Relaxed structures: TaPtS4

In TaPtS4, every S atom was replaced by Se or Te. Each began in the structure of TaPtS4, and the atoms and the lattice relaxed within its symmetry.

TaPtSe4 (P2/m), held on the lattice of TaPtS4, relaxed in PBE+D3(BJ) (VASP):
{"group": "P2/m", "cell": {"a": 5.486, "b": 3.496, "c": 5.972, "beta": 90.5}, "sites": [["Pt", "1f", 0, 0.5, 0.5], ["Se", "2m", 0.2757, 0, 0.663], ["Se", "2n", 0.2955, 0.5, 0.1654], ["Ta", "1a", 0, 0, 0]]}
